Relaxed structures from a DFT study of C on F's site in AlF3 (R-3c)

They can include metastable forms and reference structures, such as a clean host or a free molecule. Learned potentials proposed many of the starting structures, and made any amorphous part.

A periodic cell (Al38CF113, charge -3), relaxed in r2SCAN:
152
Lattice="0 0 -12.4844 7.326 9.8692 4.1615 12.21 -1.4099 -4.1615" pbc="T T T"
Al 12.77 0.832 -14.419
F 6.332 0.36 -13.566
F 11.246 0.445 -13.497
F 8.731 1.093 -13.547
F 11.724 2.881 -13.497
F 13.795 1.535 -13.159
Al 4.909 -0.017 -12.539
Al 9.819 0.06 -12.544
Al 12.187 4.183 -12.517
Al 0.497 0.067 -11.731
F 10.79 -1.032 -11.469
F 8.383 -0.354 -11.49
F 15.662 3.837 -11.465
F 12.632 5.626 -11.473
F 15.732 7.458 -11.502
F 5.325 1.372 -11.45
F 10.169 1.443 -11.441
F 8.34 3.176 -11.433
F 13.205 3.195 -11.372
F 5.907 3.869 -11.448
F 10.756 3.963 -11.404
F 18.279 8.062 -11.396
Al 12.214 -1.387 -10.43
Al 14.653 2.74 -10.427
Al 4.9 2.791 -10.403
Al 9.787 2.85 -10.395
Al 12.217 7.021 -10.449
Al 17.151 7.076 -10.449
C 1.496 0.486 -10.068
F 11.857 8.473 -9.488
F 6.919 0.014 -9.432
F 11.771 -0.007 -9.354
F 8.773 1.763 -9.365
F 6.371 2.499 -9.4
F 11.242 2.496 -9.399
F 4.467 4.225 -9.393
F 14.262 4.204 -9.379
F 6.306 5.901 -9.388
F 11.206 5.994 -9.374
F 16.061 6.028 -9.412
F 8.781 6.642 -9.42
F 13.631 6.672 -9.38
F 16.729 8.501 -9.415
F 13.638 1.733 -9.313
F 3.985 1.778 -9.291
F 9.362 4.22 -9.321
Al 2.358 1.324 -8.525
Al 14.658 5.61 -8.357
Al 7.326 1.408 -8.348
Al 12.189 1.395 -8.307
Al 4.877 5.626 -8.346
Al 9.777 5.675 -8.288
F 8.355 8.252 -7.512
F 3.411 0.256 -7.387
F 10.674 1.149 -7.41
F 13.306 8.785 -7.391
F 10.908 9.312 -7.405
F 8.293 0.326 -7.328
F 5.867 1.059 -7.335
F 7.709 2.808 -7.284
F 12.628 2.79 -7.25
F 10.793 4.525 -7.307
F 5.877 4.559 -7.278
F 15.681 4.551 -7.324
F 13.248 5.243 -7.274
F 8.321 5.28 -7.289
F 5.278 7.027 -7.295
F 15.072 7.015 -7.309
F 13.174 0.309 -7.246
F 1.039 1.097 -7.214
F 10.277 6.951 -7.183
F 2.959 2.715 -7.144
Al 4.821 0.009 -6.307
Al 9.773 0.021 -6.286
Al 14.669 8.46 -6.302
Al 7.307 4.223 -6.241
Al 12.184 4.204 -6.224
Al 9.663 8.616 -6.226
F 11.182 -0.339 -5.47
F 9.248 1.452 -5.29
F 16.645 5.632 -5.251
F 13.593 7.436 -5.261
F 18.502 7.39 -5.254
F 16.053 8.075 -5.257
F 6.254 -0.337 -5.229
F 4.426 1.405 -5.242
F 14.232 1.409 -5.203
F 6.271 3.154 -5.201
F 11.159 3.163 -5.199
F 8.737 3.903 -5.231
F 6.895 5.625 -5.193
F 11.784 5.656 -5.226
F 6.276 8.062 -5.17
F 11.14 8.196 -5.162
F 3.86 3.906 -5.149
F 13.58 3.851 -5.132
F 8.775 7.375 -5.149
Al 4.832 2.786 -4.155
Al 9.71 2.796 -4.154
Al 17.09 7.03 -4.193
Al 7.34 7.051 -4.161
Al 12.165 7.084 -4.205
Al 14.621 2.775 -4.113
F 12.177 0.333 -3.524
F 7.725 0.039 -3.174
F 8.139 2.596 -3.199
F 10.133 4.296 -3.184
F 13.212 6.006 -3.164
F 15.646 6.674 -3.162
F 17.419 8.473 -3.246
F 2.801 -0.044 -3.069
F 5.825 1.712 -3.121
F 3.399 2.412 -3.126
F 5.273 4.178 -3.087
F 15.051 4.216 -3.118
F 8.306 5.984 -3.089
F 5.896 6.665 -3.12
F 10.768 6.731 -3.129
F 7.73 8.452 -3.103
F 12.636 8.452 -3.13
F 10.454 1.81 -3.027
F 13.342 2.325 -2.979
Al 7.325 1.446 -2.123
Al 4.868 5.614 -2.085
Al 9.771 5.634 -2.091
Al 14.63 5.637 -2.1
Al 2.364 1.353 -2.007
F 3.886 1.069 -1.056
F 16.071 5.292 -1.058
F 9.331 7.054 -1.065
F 14.24 7.062 -1.075
F 11.155 8.826 -1.057
F 16.029 8.826 -1.115
F 6.891 2.824 -1.032
F 3.823 4.589 -1.043
F 8.751 4.572 -1.037
F 13.637 4.603 -1.043
F 6.29 5.28 -1.04
F 11.189 5.357 -1.038
F 8.729 9.527 -1.019
F 1.472 0.325 -0.844
Al 14.66 8.491 -0.054
Al 7.329 4.235 0.006
Al 9.737 8.448 -0.004
F 5.873 7.326 0.948
F 3.53 3.145 0.997
F 7.725 5.641 1.029
F 10.792 7.378 0.992
F 8.327 8.075 1.006
F 13.263 8.078 0.999
Al 7.29 7.071 2.106
F 6.791 8.386 3.038

A periodic cell (Al38CF113, charge -1, atomic moments summing to 0.9 μB), relaxed in r2SCAN:
152
Lattice="0 0 -12.4844 7.326 9.8692 4.1615 12.21 -1.4099 -4.1615" pbc="T T T"
F 12.633 0.003 -15.62
Al 12.239 1.418 -14.556
F 11.732 2.861 -13.553
F 6.321 0.342 -13.52
F 11.208 0.365 -13.519
F 8.76 1.065 -13.519
F 13.64 1.309 -13.47
Al 4.876 -0.013 -12.484
Al 9.788 0.001 -12.485
Al 12.204 4.227 -12.496
F 12.636 5.64 -11.459
F 10.789 -1.064 -11.444
F 8.353 -0.343 -11.443
F 5.288 1.4 -11.435
F 10.194 1.412 -11.439
F 8.339 3.155 -11.441
F 13.213 3.181 -11.435
F 5.898 3.877 -11.444
F 10.778 3.891 -11.438
F 15.664 3.911 -11.437
F 15.674 7.395 -11.446
F 18.113 8.116 -11.446
Al 12.226 -1.385 -10.4
Al 4.875 2.815 -10.388
Al 9.771 2.816 -10.401
Al 14.651 2.826 -10.399
Al 12.214 7.039 -10.414
Al 17.113 7.051 -10.404
C 1.809 0 -9.364
F 6.915 0.001 -9.363
F 8.766 1.746 -9.358
F 6.34 2.487 -9.369
F 11.198 2.475 -9.36
F 9.345 4.219 -9.365
F 14.235 4.238 -9.361
F 4.477 4.264 -9.381
F 6.315 5.995 -9.363
F 11.202 5.961 -9.384
F 16.087 5.987 -9.368
F 8.751 6.688 -9.387
F 13.645 6.702 -9.369
F 11.82 8.454 -9.4
F 16.692 8.461 -9.365
F 11.73 -0.026 -9.282
F 3.901 1.827 -9.307
F 13.634 1.771 -9.343
Al 7.329 1.411 -8.319
Al 12.205 1.403 -8.315
Al 2.371 1.451 -8.302
Al 4.883 5.647 -8.324
Al 9.766 5.632 -8.329
Al 14.659 5.643 -8.325
Al 7.341 9.847 -8.328
F 8.294 8.615 -7.484
F 10.782 9.452 -7.376
F 8.349 0.342 -7.281
F 13.231 0.345 -7.281
F 5.915 1.068 -7.273
F 10.78 1.09 -7.253
F 7.748 2.817 -7.274
F 12.633 2.815 -7.277
F 2.886 2.862 -7.256
F 5.892 4.569 -7.287
F 10.785 4.551 -7.294
F 15.674 4.575 -7.288
F 8.33 5.278 -7.292
F 13.226 5.298 -7.287
F 10.211 7.007 -7.312
F 15.081 7.049 -7.286
F 5.31 7.053 -7.289
F 13.244 8.798 -7.292
F 3.456 0.415 -7.19
F 0.97 1.255 -7.084
Al 9.695 8.417 -6.265
Al 4.875 0.01 -6.241
Al 9.777 -0.001 -6.235
Al 7.32 4.231 -6.234
Al 12.213 4.224 -6.245
Al 14.658 8.461 -6.243
F 8.756 7.15 -5.259
F 11.227 8.043 -5.261
F 6.32 -0.346 -5.204
F 11.201 -0.341 -5.2
F 4.489 1.409 -5.162
F 9.345 1.403 -5.189
F 14.245 1.412 -5.206
F 6.316 3.146 -5.202
F 11.198 3.156 -5.204
F 3.876 3.904 -5.182
F 8.754 3.881 -5.194
F 13.657 3.886 -5.222
F 6.848 5.598 -5.176
F 11.807 5.606 -5.189
F 16.675 5.647 -5.213
F 13.666 7.384 -5.198
F 18.528 7.392 -5.206
F 6.324 8.097 -5.209
F 16.092 8.123 -5.206
Al 4.89 2.826 -4.153
Al 9.775 2.815 -4.154
Al 14.658 2.821 -4.167
Al 7.354 7.042 -4.174
Al 12.2 7.056 -4.18
Al 17.104 7.055 -4.171
F 13.208 2.496 -3.16
F 2.869 -0.001 -3.122
F 7.747 -0.002 -3.119
F 5.904 1.759 -3.107
F 10.787 1.751 -3.121
F 3.455 2.487 -3.121
F 8.343 2.473 -3.112
F 5.313 4.229 -3.111
F 10.184 4.229 -3.119
F 15.072 4.237 -3.128
F 8.32 5.965 -3.085
F 13.223 5.992 -3.125
F 5.904 6.709 -3.12
F 10.778 6.7 -3.122
F 15.67 6.71 -3.128
F 7.749 8.457 -3.109
F 12.614 8.468 -3.13
F 17.512 8.46 -3.121
Al 2.452 1.41 -2.081
Al 7.33 1.406 -2.073
Al 4.896 5.648 -2.085
Al 9.767 5.641 -2.079
Al 14.651 5.644 -2.09
F 1.433 0.35 -1.059
F 3.891 1.075 -1.059
F 13.637 4.573 -1.052
F 6.913 2.819 -1.037
F 3.881 4.581 -1.045
F 8.764 4.566 -1.026
F 6.317 5.295 -1.036
F 11.197 5.317 -1.034
F 16.079 5.309 -1.044
F 9.35 7.05 -1.039
F 14.239 7.052 -1.047
F 11.215 8.79 -1.023
F 16.086 8.799 -1.041
F 8.758 9.521 -1.023
Al 7.326 4.226 0.005
Al 9.775 8.458 -0.002
Al 14.657 8.459 -0.004
F 3.456 3.172 1.035
F 7.739 5.636 1.038
F 5.894 7.372 1.009
F 10.779 7.383 1.04
F 8.345 8.112 1.037
F 13.231 8.105 1.029
Al 7.32 7.057 2.072
F 6.847 8.489 3.037

A periodic cell (Al38CF113, charge +1), relaxed in r2SCAN:
152
Lattice="0 0 -12.4844 7.326 9.8692 4.1615 12.21 -1.4099 -4.1615" pbc="T T T"
F 12.643 -0.028 -15.563
Al 12.204 1.428 -14.574
F 6.291 0.337 -13.505
F 11.205 0.343 -13.529
F 8.753 1.047 -13.507
F 13.611 1.101 -13.486
F 11.781 2.831 -13.529
F 16.087 5.307 -13.509
Al 4.855 -0.021 -12.464
Al 9.784 -0.005 -12.489
Al 12.219 4.23 -12.478
F 10.907 -1.093 -11.475
F 8.357 3.138 -11.474
F 3.421 -0.371 -11.395
F 8.389 -0.374 -11.427
F 5.263 1.384 -11.419
F 10.232 1.375 -11.419
F 13.239 3.17 -11.433
F 5.897 3.864 -11.426
F 10.788 3.869 -11.442
F 15.678 3.923 -11.406
F 12.638 5.641 -11.444
F 15.674 7.384 -11.435
F 18.118 8.096 -11.429
F 13.185 -0.07 -11.206
Al 4.856 2.804 -10.392
Al 9.77 2.804 -10.411
Al 14.653 2.869 -10.356
Al 12.209 7.041 -10.397
Al 17.098 7.027 -10.412
Al 12.163 -1.148 -10.233
F 6.893 -0.021 -9.377
F 3.807 1.74 -9.353
F 8.751 1.716 -9.397
F 6.285 2.446 -9.353
F 4.426 4.223 -9.37
F 9.309 4.203 -9.385
F 11.191 5.937 -9.398
F 6.297 5.981 -9.381
F 16.097 5.981 -9.354
F 8.748 6.694 -9.361
F 13.612 1.799 -9.322
F 11.182 2.537 -9.311
F 14.216 4.26 -9.331
F 13.638 6.718 -9.346
F 11.768 8.439 -9.345
F 16.733 8.427 -9.337
F 11.633 0.107 -9.2
Al 9.76 5.587 -8.356
Al 7.323 1.368 -8.346
Al 4.878 5.623 -8.332
Al 14.652 5.66 -8.304
Al 2.415 1.535 -8.218
Al 12.194 1.517 -8.231
F 5.888 4.49 -7.355
F 8.347 0.31 -7.303
F 13.209 0.379 -7.271
F 5.901 1.056 -7.275
F 7.79 2.755 -7.316
F 10.786 4.555 -7.292
F 15.706 4.596 -7.293
F 8.322 5.239 -7.303
F 5.334 7.019 -7.266
F 10.233 6.995 -7.349
F 15.095 7.053 -7.271
F 8.316 8.756 -7.314
F 13.224 8.789 -7.281
F 3.438 0.387 -7.226
F 10.769 1.16 -7.184
F 2.927 2.901 -7.234
F 12.675 2.878 -7.226
F 13.232 5.332 -7.241
Al 7.305 4.119 -6.311
Al 9.738 8.321 -6.3
Al 4.894 0.009 -6.214
Al 9.758 0.012 -6.225
Al 12.203 4.269 -6.205
Al 14.653 8.448 -6.241
F 8.701 7.064 -5.388
F 6.296 3.063 -5.25
F 6.725 5.464 -5.259
F 18.559 7.433 -5.267
F 6.315 -0.342 -5.183
F 11.183 -0.331 -5.175
F 4.44 1.405 -5.175
F 9.306 1.408 -5.177
F 14.23 1.431 -5.198
F 11.172 3.189 -5.188
F 3.872 3.913 -5.157
F 8.704 3.88 -5.196
F 13.63 3.923 -5.159
F 11.765 5.657 -5.178
F 16.721 5.673 -5.234
F 13.636 7.391 -5.194
F 6.371 8.07 -5.2
F 11.152 8.075 -5.181
F 16.093 8.125 -5.195
C 9.154 9.588 -4.794
Al 7.279 6.808 -4.354
Al 9.742 2.822 -4.156
Al 14.659 2.837 -4.158
Al 17.109 7.067 -4.162
Al 4.887 2.816 -4.148
Al 12.221 7.05 -4.136
F 8.375 8.941 -3.853
F 2.815 0.028 -3.152
F 7.744 -0.011 -3.1
F 5.891 1.751 -3.105
F 10.777 1.762 -3.125
F 3.462 2.494 -3.094
F 8.329 2.473 -3.095
F 13.229 2.475 -3.117
F 15.087 4.235 -3.109
F 5.346 4.25 -3.136
F 10.136 4.258 -3.132
F 13.233 5.989 -3.109
F 8.341 6.122 -3.129
F 10.786 6.718 -3.093
F 15.687 6.707 -3.12
F 5.984 6.756 -3.131
F 12.608 8.475 -3.116
F 17.547 8.485 -3.131
Al 2.433 1.429 -2.072
Al 7.314 1.397 -2.061
Al 14.665 5.644 -2.071
Al 4.907 5.651 -2.084
Al 9.774 5.651 -2.062
F 3.872 4.601 -1.052
F 8.727 4.594 -1.063
F 8.723 9.498 -1.123
F 1.414 0.354 -1.044
F 3.843 1.041 -1.025
F 6.898 2.812 -1.03
F 13.644 4.574 -1.039
F 6.316 5.298 -1.036
F 11.191 5.298 -1.025
F 9.333 7.062 -1.039
F 14.24 7.053 -1.035
F 11.185 8.805 -1.036
F 16.083 8.795 -1.035
Al 7.318 4.217 0.01
Al 9.768 8.457 0.007
Al 14.654 8.455 0.013
Al 19.527 8.459 -0.01
F 3.45 3.161 1.03
F 7.745 5.63 1.041
F 5.923 7.409 1.006
F 10.779 7.402 1.045
F 8.335 8.124 1.033
F 13.223 8.114 1.053
Al 7.327 7.043 2.078
F 6.896 8.463 3.104

A periodic cell (Al38CF113, charge +3), relaxed in r2SCAN:
152
Lattice="0 0 -12.4844 7.326 9.8692 4.1615 12.21 -1.4099 -4.1615" pbc="T T T"
F 12.582 -0.031 -15.647
Al 12.193 1.406 -14.568
F 6.469 0.308 -13.605
F 11.214 0.313 -13.56
F 13.672 0.887 -13.555
F 8.823 1.099 -13.559
F 11.856 2.784 -13.498
F 16.131 5.32 -13.501
Al 5.097 0.038 -12.645
Al 9.774 -0.018 -12.511
Al 12.243 4.226 -12.473
F 10.805 -1.099 -11.488
F 8.301 -0.337 -11.487
F 10.219 1.358 -11.464
F 8.334 3.106 -11.49
F 5.883 3.845 -11.464
F 10.792 3.865 -11.467
F 12.674 5.66 -11.471
F 15.702 7.401 -11.461
F 18.138 8.121 -11.482
F 5.197 1.337 -11.448
F 3.427 3.148 -11.435
F 13.268 3.177 -11.422
F 15.695 3.97 -11.38
F 2.668 0.189 -11.247
Al 9.767 2.759 -10.467
Al 4.857 2.837 -10.414
Al 12.236 7.045 -10.43
Al 17.108 7.031 -10.403
Al 14.675 2.932 -10.321
F 11.184 5.907 -9.487
F 6.839 0.012 -9.376
F 11.827 -0.007 -9.446
F 3.825 1.697 -9.366
F 8.734 1.716 -9.406
F 13.67 1.753 -9.387
F 6.271 2.471 -9.393
F 11.206 2.483 -9.41
F 9.268 4.157 -9.439
F 6.33 5.993 -9.359
F 16.705 8.445 -9.384
F 4.44 4.22 -9.336
F 14.174 4.288 -9.3
F 16.09 5.997 -9.334
F 8.761 6.722 -9.346
F 13.614 6.735 -9.322
F 11.77 8.46 -9.282
Al 9.762 5.51 -8.481
Al 7.296 1.444 -8.355
Al 12.207 1.385 -8.395
Al 4.903 5.649 -8.306
Al 14.653 5.683 -8.288
Al 2.537 1.615 -8.147
F 1.091 0.974 -7.376
F 10.728 1.108 -7.392
F 10.799 4.508 -7.366
F 10.416 6.919 -7.446
F 8.253 0.342 -7.328
F 13.195 0.335 -7.298
F 3.482 0.365 -7.308
F 5.875 1.139 -7.268
F 12.685 2.775 -7.329
F 7.765 2.851 -7.322
F 5.926 4.578 -7.298
F 8.414 5.338 -7.272
F 5.357 7.059 -7.273
F 15.025 7.092 -7.258
F 2.986 2.956 -7.208
F 15.622 4.599 -7.238
F 13.181 5.354 -7.222
F 8.327 8.769 -7.187
F 13.107 8.818 -7.24
C 9.514 8.952 -6.678
Al 9.683 0.08 -6.338
Al 12.238 4.142 -6.348
Al 4.925 0.097 -6.156
Al 7.328 4.227 -6.249
Al 14.656 8.494 -6.221
Al 10.347 7.24 -5.773
F 11.144 -0.14 -5.313
F 9.314 1.504 -5.278
F 11.498 5.941 -5.305
F 14.207 1.413 -5.19
F 4.418 1.493 -5.185
F 6.322 3.163 -5.205
F 11.202 3.253 -5.233
F 13.563 3.946 -5.163
F 8.779 3.967 -5.222
F 6.853 5.608 -5.174
F 16.639 5.648 -5.159
F 18.516 7.376 -5.228
F 6.395 8.085 -5.235
F 16.079 8.152 -5.198
F 6.334 -0.238 -5.107
F 3.875 3.982 -5.109
F 8.823 7.043 -5.092
F 13.656 7.38 -5.143
F 11.39 8.309 -4.946
Al 12.009 -1.24 -4.353
Al 9.778 2.869 -4.197
Al 17.088 7.071 -4.156
Al 14.63 2.841 -4.145
Al 4.904 2.872 -4.123
Al 7.242 6.964 -4.081
Al 12.403 7.157 -3.907
F 7.855 0.042 -3.154
F 10.795 1.786 -3.167
F 8.371 2.567 -3.151
F 10.22 4.29 -3.16
F 7.782 8.425 -3.18
F 2.837 0.022 -3.105
F 5.933 1.765 -3.125
F 3.487 2.489 -3.055
F 13.231 2.453 -3.095
F 15.088 4.229 -3.102
F 5.321 4.264 -3.08
F 13.24 5.898 -3.088
F 5.824 6.748 -3.076
F 15.651 6.73 -3.103
F 10.83 6.764 -3.101
F 17.509 8.502 -3.143
F 8.293 5.957 -3.02
F 12.804 8.52 -2.936
Al 2.418 1.434 -2.095
Al 7.424 1.463 -2.149
Al 7.328 9.824 -2.108
Al 4.848 5.649 -2.027
Al 9.778 5.626 -2.034
Al 14.71 5.631 -2.026
F 6.915 2.805 -1.062
F 11.239 5.281 -1.058
F 16.098 8.846 -1.07
F 8.755 9.508 -1.067
F 1.369 0.351 -1.027
F 3.829 0.979 -0.974
F 3.825 4.571 -1.032
F 8.782 4.551 -1.015
F 13.689 4.561 -1.014
F 6.298 5.303 -1.01
F 9.401 7.051 -1.023
F 14.24 7.079 -1.035
F 11.205 8.87 -1.034
Al 7.327 4.215 -0.007
Al 9.776 8.479 0.002
Al 14.69 8.492 0.006
F 10.82 7.449 1.045
F 8.351 8.111 1.048
F 7.744 5.617 1.056
F 5.896 7.427 1.054
F 13.269 8.161 1.093
Al 7.321 7.043 2.058
F 6.921 8.499 3.132

A periodic cell (Al38CF113, charge -2, atomic moments summing to 0.4 μB), relaxed in r2SCAN:
152
Lattice="0 0 -12.4844 7.326 9.8692 4.1615 12.21 -1.4099 -4.1615" pbc="T T T"
Al 12.199 1.571 -14.542
F 6.337 0.345 -13.53
F 11.213 0.436 -13.522
F 8.757 1.069 -13.535
F 13.617 1.395 -13.484
F 11.674 2.932 -13.509
F 16.094 5.291 -13.515
Al 4.907 -0.025 -12.495
Al 9.804 0.01 -12.506
Al 12.208 4.258 -12.464
Al 0.596 0.062 -11.553
F 10.792 -1.072 -11.46
F 8.376 -0.363 -11.462
F 15.67 3.851 -11.458
F 15.782 7.462 -11.494
F 5.298 1.387 -11.443
F 10.191 1.416 -11.446
F 8.344 3.147 -11.434
F 13.197 3.168 -11.433
F 5.884 3.852 -11.449
F 10.777 3.926 -11.408
F 12.668 5.645 -11.445
F 18.357 8.132 -11.313
Al 14.649 2.743 -10.447
Al 4.864 2.796 -10.395
Al 9.781 2.811 -10.392
Al 12.228 7.041 -10.415
Al 17.197 7.072 -10.445
C 1.619 0.109 -9.863
F 6.93 -0.024 -9.379
F 8.76 1.737 -9.367
F 3.87 1.766 -9.37
F 6.322 2.453 -9.371
F 11.233 2.462 -9.39
F 4.461 4.22 -9.37
F 14.269 4.2 -9.399
F 6.324 5.875 -9.374
F 11.222 5.957 -9.386
F 16.099 6.016 -9.409
F 8.794 6.622 -9.421
F 13.657 6.688 -9.374
F 11.85 8.464 -9.432
F 16.738 8.473 -9.391
F 11.779 -0.037 -9.335
F 13.637 1.718 -9.347
F 9.358 4.187 -9.337
Al 2.285 1.323 -8.524
Al 14.682 5.614 -8.364
Al 7.331 1.384 -8.319
Al 12.206 1.371 -8.304
Al 4.901 5.624 -8.328
Al 9.777 5.618 -8.321
F 8.368 8.204 -7.505
F 10.721 1.123 -7.356
F 10.877 9.337 -7.367
F 3.417 0.305 -7.337
F 8.346 0.337 -7.289
F 5.886 1.037 -7.299
F 2.823 2.762 -7.31
F 7.725 2.802 -7.278
F 12.653 2.786 -7.276
F 5.88 4.545 -7.265
F 10.796 4.488 -7.315
F 15.686 4.548 -7.32
F 8.338 5.264 -7.28
F 13.236 5.266 -7.324
F 5.324 7.034 -7.292
F 15.096 7.012 -7.294
F 13.298 8.781 -7.326
F 13.183 0.303 -7.214
F 0.976 1.109 -7.235
F 10.344 6.892 -7.22
Al 4.822 -0.008 -6.285
Al 12.22 4.206 -6.261
Al 14.685 8.434 -6.255
Al 9.825 0.001 -6.232
Al 7.309 4.209 -6.234
Al 9.765 8.329 -6.214
F 11.183 -0.231 -5.272
F 6.266 -0.354 -5.205
F 4.435 1.389 -5.211
F 14.22 1.439 -5.174
F 9.291 1.454 -5.218
F 6.294 3.126 -5.189
F 11.203 3.163 -5.196
F 3.855 3.844 -5.202
F 8.749 3.908 -5.205
F 13.676 3.912 -5.24
F 6.866 5.585 -5.168
F 11.823 5.607 -5.205
F 16.653 5.634 -5.233
F 13.676 7.368 -5.199
F 18.534 7.363 -5.236
F 6.34 8.05 -5.175
F 11.251 8.062 -5.187
F 16.104 8.092 -5.226
F 8.825 7.142 -5.146
Al 9.747 2.829 -4.176
Al 12.229 7.022 -4.159
Al 17.118 7.03 -4.161
Al 4.839 2.776 -4.145
Al 14.639 2.848 -4.148
Al 7.361 7.005 -4.148
F 12.528 0.399 -3.305
F 17.508 8.457 -3.174
F 7.748 0.026 -3.145
F 5.872 1.728 -3.11
F 3.413 2.405 -3.095
F 8.287 2.522 -3.132
F 13.182 2.705 -3.108
F 5.275 4.192 -3.11
F 10.167 4.264 -3.138
F 15.126 4.255 -3.129
F 13.24 5.958 -3.116
F 5.907 6.681 -3.109
F 10.793 6.683 -3.111
F 15.668 6.709 -3.124
F 7.77 8.431 -3.118
F 12.636 8.422 -3.1
F 2.779 -0.049 -3.018
F 10.692 1.872 -3.035
F 8.298 5.937 -3.045
Al 7.329 1.42 -2.092
Al 4.886 5.625 -2.081
Al 9.769 5.636 -2.062
Al 14.678 5.638 -2.073
Al 7.342 9.859 -2.094
Al 2.362 1.355 -1.955
F 16.047 8.822 -1.095
F 3.892 1.07 -1.026
F 6.911 2.815 -1.032
F 3.87 4.569 -1.038
F 8.778 4.553 -1.007
F 13.645 4.574 -1.035
F 6.312 5.271 -1.043
F 11.204 5.35 -1.009
F 9.347 7.049 -1.043
F 14.25 7.037 -1.032
F 11.166 8.814 -1.021
F 8.753 9.524 -1.023
F 1.495 0.357 -0.726
Al 7.327 4.225 0.021
Al 9.743 8.451 0.024
Al 14.677 8.481 -0.033
F 3.43 3.174 1.042
F 7.729 5.62 1.047
F 5.875 7.29 0.957
F 10.808 7.379 1.019
F 8.326 8.06 1.013
F 13.283 8.09 1.037
Al 7.291 7.062 2.118
F 6.769 8.376 3.031

A periodic cell (Al38CF113, atomic moments summing to 0.5 μB), relaxed in r2SCAN:
152
Lattice="0 0 -12.4844 7.326 9.8692 4.1615 12.21 -1.4099 -4.1615" pbc="T T T"
F 12.686 -0.052 -15.547
Al 12.217 1.422 -14.563
F 6.315 0.343 -13.52
F 11.215 0.353 -13.519
F 8.761 1.061 -13.524
F 13.64 1.212 -13.481
F 11.759 2.845 -13.546
Al 4.88 -0.007 -12.488
Al 9.777 -0.004 -12.487
Al 12.21 4.231 -12.49
F 3.432 -0.387 -11.494
F 8.34 3.145 -11.456
F 12.644 5.64 -11.455
F 10.796 -1.066 -11.448
F 8.346 -0.343 -11.444
F 5.273 1.396 -11.426
F 10.199 1.4 -11.446
F 13.228 3.17 -11.442
F 5.897 3.877 -11.444
F 10.784 3.88 -11.442
F 15.664 3.931 -11.423
F 15.675 7.394 -11.446
F 18.126 8.114 -11.442
Al 12.214 -1.39 -10.389
Al 4.878 2.825 -10.394
Al 9.769 2.801 -10.414
Al 14.652 2.867 -10.371
Al 12.215 7.04 -10.41
Al 17.105 7.049 -10.405
C 1.878 0 -9.363
F 6.906 0.001 -9.361
F 8.757 1.738 -9.369
F 13.634 1.771 -9.356
F 6.318 2.48 -9.363
F 11.194 2.47 -9.362
F 4.463 4.25 -9.365
F 9.328 4.202 -9.38
F 11.2 5.941 -9.402
F 6.313 5.989 -9.364
F 16.086 5.991 -9.362
F 8.752 6.688 -9.374
F 13.641 6.715 -9.358
F 11.796 8.447 -9.372
F 16.695 8.459 -9.366
F 11.748 -0.021 -9.304
F 3.859 1.81 -9.327
F 14.216 4.259 -9.348
Al 9.768 5.593 -8.358
Al 7.326 1.409 -8.322
Al 12.206 1.41 -8.314
Al 4.883 5.65 -8.321
Al 14.656 5.659 -8.311
Al 2.413 1.527 -8.238
F 8.324 8.659 -7.432
F 8.343 0.342 -7.281
F 13.232 0.344 -7.288
F 5.894 1.069 -7.282
F 10.783 1.083 -7.256
F 7.744 2.818 -7.283
F 12.64 2.818 -7.281
F 10.783 4.532 -7.306
F 5.893 4.574 -7.285
F 15.678 4.586 -7.286
F 8.343 5.288 -7.288
F 13.222 5.308 -7.275
F 10.238 6.979 -7.334
F 5.318 7.057 -7.287
F 15.076 7.061 -7.278
F 13.222 8.802 -7.281
F 3.431 0.389 -7.231
F 2.912 2.891 -7.234
F 0.994 1.212 -7.135
Al 9.741 8.343 -6.327
Al 4.88 0.01 -6.237
Al 9.774 0.002 -6.236
Al 7.323 4.228 -6.242
Al 12.21 4.224 -6.246
Al 14.653 8.466 -6.237
F 6.317 -0.345 -5.207
F 11.206 -0.324 -5.178
F 4.471 1.424 -5.192
F 9.341 1.408 -5.197
F 14.244 1.413 -5.21
F 6.312 3.156 -5.207
F 11.198 3.158 -5.203
F 3.871 3.929 -5.165
F 8.753 3.886 -5.198
F 13.646 3.889 -5.209
F 6.874 5.615 -5.185
F 11.789 5.621 -5.2
F 16.672 5.646 -5.206
F 8.76 7.246 -5.247
F 13.643 7.393 -5.2
F 18.531 7.376 -5.226
F 6.332 8.105 -5.211
F 11.186 8.061 -5.238
F 16.088 8.125 -5.199
Al 4.889 2.834 -4.155
Al 9.772 2.814 -4.162
Al 14.656 2.822 -4.17
Al 7.335 7.037 -4.168
Al 12.204 7.046 -4.17
Al 17.101 7.052 -4.167
F 7.803 8.512 -3.182
F 2.864 0.001 -3.123
F 7.742 -0.002 -3.121
F 10.795 1.729 -3.136
F 5.901 1.76 -3.119
F 3.46 2.486 -3.119
F 8.348 2.471 -3.115
F 13.213 2.465 -3.15
F 5.319 4.241 -3.114
F 10.184 4.224 -3.118
F 15.065 4.23 -3.124
F 8.33 5.992 -3.097
F 13.222 5.991 -3.123
F 5.916 6.734 -3.105
F 10.776 6.7 -3.122
F 15.67 6.708 -3.125
F 12.598 8.473 -3.137
F 17.524 8.46 -3.12
Al 2.45 1.414 -2.086
Al 7.328 1.407 -2.079
Al 9.77 5.637 -2.075
Al 14.653 5.643 -2.086
Al 4.894 5.651 -2.079
F 1.429 0.356 -1.047
F 3.88 1.067 -1.049
F 6.908 2.817 -1.042
F 3.877 4.58 -1.044
F 8.761 4.566 -1.037
F 13.64 4.568 -1.049
F 6.317 5.298 -1.035
F 11.2 5.309 -1.036
F 16.082 5.306 -1.042
F 9.355 7.047 -1.036
F 14.237 7.051 -1.044
F 11.205 8.804 -1.032
F 16.089 8.8 -1.04
F 8.754 9.515 -1.036
Al 7.327 4.223 0
Al 9.774 8.456 0.002
Al 14.656 8.459 -0.003
F 3.452 3.169 1.04
F 7.745 5.629 1.042
F 5.899 7.378 1.014
F 10.785 7.388 1.039
F 8.347 8.111 1.041
F 13.228 8.111 1.037
Al 7.322 7.047 2.07
F 6.867 8.48 3.059
Al 7.331 9.849 4.144
